InCuS (R-3m)

This crystal was built from InCuO (R-3m; itself made from Cu2O by substitution) by replacing O by S.

We optimised the atoms and lattice with plane-wave r2SCAN in VASP, keeping the symmetry. We then ran the hybrid HSE06 (VASP) on the result. For comparison we relaxed it with PBEsol (GPAW) and the machine-learned potential MACE-MPA-0.

Computing times, on virtual CPUs of a shared AMD EPYC server
Method | k-points | One run
r2SCAN (VASP) | 5×5×5 | not given
r2SCAN (GPAW) | 5×5×5 | 44 min on 8 CPUs
PBEsol (GPAW) | 5×5×5 | 5.5 min on 8 CPUs
HSE06 (VASP) | 6×6×6 | not given
MACE-MPA-0 | n/a | under 1 s on 1 CPU
One run is the wall time to compute the 12-atom cell from scratch, at fixed geometry with those k-points, plus any analysis of its bands, orbitals and charges, which differs between methods. HSE06 (VASP) takes its exact exchange from every second k-point along each axis.

The cell's proportions changed by 29% as it relaxed. A machine-learned potential finds that this structure, once disturbed, distorts and gains at least 179 meV per atom. In a related crystal, the density of states within 0.4 eV of E_F still moved on a denser k-mesh. The formation energy's elemental references include the S8 molecule. HSE06 tends to make a metal's bands too wide and its moments too large, so a GGA is often nearer to measurement. The density of states is a broadened average over interpolated bands, and can be 20% or more from the value at the Fermi level itself. A review of the runs doubts the density of states from r2SCAN (VASP) and PBEsol (GPAW), as the k-mesh, or the interpolation on it, may be too coarse. A review of the runs doubts the density of states, as the average over energy may be far from the value at the Fermi level itself, and can even change the other way.

Trigonal, R-3m (No. 166, hexagonal axes), with a = 6.111 Å, c = 24.882 Å
S 6c (0, 0, 0.1170), 6c (0, 0, 0.4151)
Cu 9d (0, 1/2, 1/2), 3b (0, 0, 1/2)
In 3a (0, 0, 0), 9e (0, 1/2, 0)

Method | Formation energy (eV/atom) | Volume per atom (Å³) | Density of states within 0.4 eV of E_F (states/eV per atom)
r2SCAN | −0.111 | 22.36 | 0.37
HSE06 | n/a | n/a | 0.09
PBEsol | −0.020 | 21.66 | 0.35
MACE-MPA-0 | −0.025 | 25.43 | n/a

It has no band gap in r2SCAN, and the states at the Fermi level are mainly Cu d and S p. It has none in HSE06 either.

At 0 K, MACE-MPA-0 finds it unstable, with imaginary vibration at the zone centre (down to 53i cm⁻¹).